Relaxed structures: MgIrCuAl

In MgIrCuAl, one Ir atom in 8 was replaced by Ni, Ru or Pd. All runs used one cell of 32 atoms, in which the atoms and the lattice relaxed.

Ni substituting for Ir in MgIrCuAl (F-43m), 1 in 8, relaxed in r2SCAN (VASP):
{"group": "F-43m", "cell": {"a": 12.088}, "sites": [["Al", "16e", 0.125, 0.125, 0.375], ["Al", "16e", 0.1252, 0.1252, 0.8748], ["Cu", "4a", 0, 0, 0], ["Cu", "4b", 0, 0, 0.5], ["Cu", "24g", 0.0014, 0.25, 0.25], ["Ir", "4c", 0.25, 0.25, 0.25], ["Ir", "24f", 0, 0, 0.2508], ["Mg", "16e", 0.1247, 0.1247, 0.1247], ["Mg", "16e", 0.1279, 0.1279, 0.6279], ["Ni", "4d", 0.25, 0.25, 0.75]]}

Ni substituting for Ir in MgIrCuAl (F-43m), 1 in 8, relaxed in PBEsol (Quantum ESPRESSO):
{"group": "F-43m", "cell": {"a": 12.067}, "sites": [["Al", "16e", 0.125, 0.125, 0.375], ["Al", "16e", 0.1254, 0.1254, 0.8746], ["Cu", "4a", 0, 0, 0], ["Cu", "4b", 0, 0, 0.5], ["Cu", "24g", 0.0018, 0.25, 0.25], ["Ir", "4c", 0.25, 0.25, 0.25], ["Ir", "24f", 0, 0, 0.2509], ["Mg", "16e", 0.1247, 0.1247, 0.1247], ["Mg", "16e", 0.128, 0.128, 0.628], ["Ni", "4d", 0.25, 0.25, 0.75]]}

Ru substituting for Ir in MgIrCuAl (F-43m), 1 in 8, relaxed in r2SCAN (VASP):
{"group": "F-43m", "cell": {"a": 12.108}, "sites": [["Al", "16e", 0.1252, 0.1252, 0.3748], ["Al", "16e", 0.1254, 0.1254, 0.8746], ["Cu", "4a", 0, 0, 0], ["Cu", "4b", 0, 0, 0.5], ["Cu", "24g", 0.0009, 0.25, 0.75], ["Ir", "4c", 0.25, 0.25, 0.25], ["Ir", "24f", 0, 0, 0.2502], ["Mg", "16e", 0.1251, 0.1251, 0.1251], ["Mg", "16e", 0.1252, 0.1252, 0.6252], ["Ru", "4d", 0.25, 0.25, 0.75]]}

Ru substituting for Ir in MgIrCuAl (F-43m), 1 in 8, relaxed in PBEsol (Quantum ESPRESSO):
{"group": "F-43m", "cell": {"a": 12.086}, "sites": [["Al", "16e", 0.1252, 0.1252, 0.3748], ["Al", "16e", 0.1255, 0.1255, 0.8745], ["Cu", "4a", 0, 0, 0], ["Cu", "4b", 0, 0, 0.5], ["Cu", "24g", 0.0008, 0.25, 0.75], ["Ir", "4c", 0.25, 0.25, 0.25], ["Ir", "24f", 0, 0, 0.2502], ["Mg", "16e", 0.125, 0.125, 0.125], ["Mg", "16e", 0.1253, 0.1253, 0.6253], ["Ru", "4d", 0.25, 0.25, 0.75]]}

Pd substituting for Ir in MgIrCuAl (F-43m), 1 in 8, relaxed in r2SCAN (VASP):
{"group": "F-43m", "cell": {"a": 12.132}, "sites": [["Al", "16e", 0.1226, 0.1226, 0.8774], ["Al", "16e", 0.1253, 0.1253, 0.3747], ["Cu", "4a", 0, 0, 0], ["Cu", "4b", 0, 0, 0.5], ["Cu", "24g", 0.002, 0.25, 0.25], ["Ir", "4c", 0.25, 0.25, 0.25], ["Ir", "24f", 0, 0, 0.2502], ["Mg", "16e", 0.1251, 0.1251, 0.1251], ["Mg", "16e", 0.1255, 0.1255, 0.6255], ["Pd", "4d", 0.25, 0.25, 0.75]]}

Pd substituting for Ir in MgIrCuAl (F-43m), 1 in 8, relaxed in PBEsol (Quantum ESPRESSO):
{"group": "F-43m", "cell": {"a": 12.108}, "sites": [["Al", "16e", 0.1229, 0.1229, 0.8771], ["Al", "16e", 0.1252, 0.1252, 0.3748], ["Cu", "4a", 0, 0, 0], ["Cu", "4b", 0, 0, 0.5], ["Cu", "24g", 0.0022, 0.25, 0.25], ["Ir", "4c", 0.25, 0.25, 0.25], ["Ir", "24f", 0, 0, 0.2503], ["Mg", "16e", 0.1251, 0.1251, 0.1251], ["Mg", "16e", 0.1256, 0.1256, 0.6256], ["Pd", "4d", 0.25, 0.25, 0.75]]}
